Crystal record: ZrPb2S3Se3 (P3m1)

ZrPb2S3Se3 was derived from ZrSn2S3Se3 (P3m1; itself made from SnSe2 by substitution) by replacing Sn by Pb.

How was it computed?
Our DFT code relaxed the cell in r2SCAN+D3(BJ), with our DFT code's soft PAW datasets, plane waves to 500 eV, Gaussian smearing of 0.1 eV. That geometry also served for the hybrid HSE06+D3(BJ) (our DFT code) and r2SCAN+SOC (VASP). A copy was also relaxed with rVV10 (our DFT code).

Computing times, on virtual CPUs of a shared AMD EPYC server
Method | k-points | One run
r2SCAN+D3(BJ) (our DFT code) | 10×10×2 | 95 s on 1 CPU
r2SCAN+D3(BJ) (VASP) | 10×10×2 | not given
rVV10 (our DFT code) | 10×10×2 | 58 s on 1 CPU
r2SCAN+SOC (VASP) | 10×10×2 | not given
rMS-RPBEl (VASP) | 10×10×2 | not given
r2SCAN (VASP) | 10×10×2 | not given
HSE06+D3(BJ) (our DFT code) | 10×10×2 | 62 s on 8 CPUs
One run is the wall time to compute the 9-atom cell from scratch, at fixed geometry with those k-points, plus any analysis of its bands, orbitals and charges, which differs between methods.

A machine-learned potential finds that this structure, once disturbed, distorts and gains at least 54 meV per atom. The formation energy's elemental references include the S8 molecule. The density of states is a broadened average over interpolated bands, and can be 20% or more from the value at the Fermi level itself.

Where are the atoms?
The crystal is trigonal (P3m1). Its primitive cell in POSCAR format:
ZrPb2S3Se3
1.0
-1.9152 -3.3172 0
3.8304 0 0
0 0 18.0918
S Se Zr Pb
3 3 1 2
Direct
0.6667 0.3333 0.2589
0.3333 0.6667 0.4098
0.3333 0.6667 0.755
0.3333 0.6667 0.0919
0.6667 0.3333 0.577
0.6667 0.3333 0.9047
0 0 0.3344
0 0 0.9984
0 0 0.6699

What does the calculation predict?
Band gap (eV): r2SCAN+D3(BJ) gives 0.05, HSE06+D3(BJ) gives 0.29, rVV10 gives 0.00, r2SCAN+SOC gives 0.00
Formation energy (eV/atom): r2SCAN+D3(BJ) gives −0.691, rVV10 gives −0.569
Volume per atom (Å³): r2SCAN+D3(BJ) gives 25.54, rVV10 gives 26.01
Density of states at E_F (states/eV per atom): rVV10 gives 0.46, r2SCAN+SOC gives 0.10